Computed properties of TaTiMo2P4 (Pmm2)

TaTiMo2P4 was derived from TaNbMo2P4 (Pmm2; itself made from MoP by substitution) by replacing Nb by Ti.

Structure relaxed by r2SCAN in our DFT code. Relaxed separately: the hybrid HSE06 (our DFT code) and PBEsol (our DFT code).

Computing times, on virtual CPUs of a shared AMD EPYC server
Method | k-points | One run
r2SCAN (our DFT code) | 11×6×6 | 92 s on 1 CPU
PBEsol (our DFT code) | 11×6×6 | 52 s on 1 CPU
mBEEF (VASP) | 11×6×6 | not given
r2SCAN+SOC (our DFT code) | 11×6×6 | 1.9 min on 2 CPUs
HSE06 (our DFT code) | 9×5×5 | 68 s on 4 CPUs
One run is the wall time to compute the 8-atom cell from scratch, at fixed geometry with those k-points, plus any analysis of its bands, orbitals and charges, which differs between methods.

The formation energy's elemental references include orthorhombic P. The resistivity is only the part that phonons cause in a perfect, ordered crystal, by the Boltzmann equation with harmonic phonons and no thermal expansion. In tests, half of 74 compounds measured 1.1 to 2 times r2SCAN's value, or 1.2 to 2.1 times PBEsol's, in part from their defects. A quarter measured more, carbides often several times as much, and a few about a third less than was computed. Spin-orbit coupling is left out, and can matter with Ta: in tests with Ta, W, Re, Ir and Pt, leaving it out put the resistivity 4 to 36% low. The mean over directions is the inverse of the mean conductivity, and is near a polycrystal's value. HSE06 tends to make a metal's bands too wide and its moments too large, so a GGA is often nearer to measurement.

The crystal is orthorhombic (Pmm2). Its primitive cell in POSCAR format:
TaTiMo2P4
1.0
3.261 0 0
0 6.466 0
0 0 5.6689
P Ti Mo Ta
4 1 2 1
Direct
0.5 0.2466 0.8303
0.5 0.7534 0.8303
0 0.2497 0.3364
0 0.7503 0.3364
0.5 0 0.5013
0 0 0.9982
0.5 0.5 0.4967
0 0.5 0.0037

Property | r2SCAN | HSE06 | PBEsol
Formation energy (eV/atom) | −0.915 | −0.960 | −0.951
Volume per atom (Å³) | 14.94 | 14.65 | 14.58
Resistivity from phonons at 300 K (mean over directions), in μΩ cm | 26.0 | n/a | 22.9
Bulk modulus (GPa) | n/a | 213 | 207

It has no band gap in r2SCAN, and the states at the Fermi level are mainly Mo d and Ti d. It has none in HSE06 either.

At 0 K, r2SCAN finds no imaginary vibration in a supercell of 128 atoms.